Relaxed structures: CoNiCu4

In CoNiCu4, one Ni atom in 4 was replaced by Ga, Pd or Pt. All runs used one cell of 24 atoms, in which the atoms and the lattice relaxed.

Ga substituting for Ni in CoNiCu4 (R-3m), 1 in 4, spin-polarized, relaxed in PBEsol:
{"group": "R-3m", "cell": {"a": 7.69, "c": 18.77}, "sites": [["Co", "3b", 0, 0, 0.5], ["Co", "9d", 0, 0.5, 0.5], ["Cu", "6c", 0, 0, 0.1279], ["Cu", "6c", 0, 0, 0.3745], ["Cu", "18h", 0.0003, 0.5001, 0.875], ["Cu", "18h", 0.0078, 0.5039, 0.3753], ["Ga", "3a", 0, 0, 0], ["Ni", "9e", 0, 0.5, 0]]}

Pd substituting for Ni in CoNiCu4 (R-3m), 1 in 4, spin-polarized, relaxed in PBEsol:
{"group": "R-3m", "cell": {"a": 7.712, "c": 18.779}, "sites": [["Co", "3b", 0, 0, 0.5], ["Co", "9d", 0, 0.5, 0.5], ["Cu", "6c", 0, 0, 0.1313], ["Cu", "6c", 0, 0, 0.3749], ["Cu", "18h", 0.0016, 0.5008, 0.1253], ["Cu", "18h", 0.0158, 0.5079, 0.3763], ["Ni", "9e", 0, 0.5, 0], ["Pd", "3a", 0, 0, 0]]}

Pt substituting for Ni in CoNiCu4 (R-3m), 1 in 4, spin-polarized, relaxed in PBEsol:
{"group": "R-3m", "cell": {"a": 7.721, "c": 18.788}, "sites": [["Co", "3b", 0, 0, 0.5], ["Co", "9d", 0, 0.5, 0.5], ["Cu", "6c", 0, 0, 0.1311], ["Cu", "6c", 0, 0, 0.3749], ["Cu", "18h", 0.0019, 0.501, 0.1253], ["Cu", "18h", 0.0151, 0.5076, 0.3761], ["Ni", "9e", 0, 0.5, 0], ["Pt", "3a", 0, 0, 0]]}
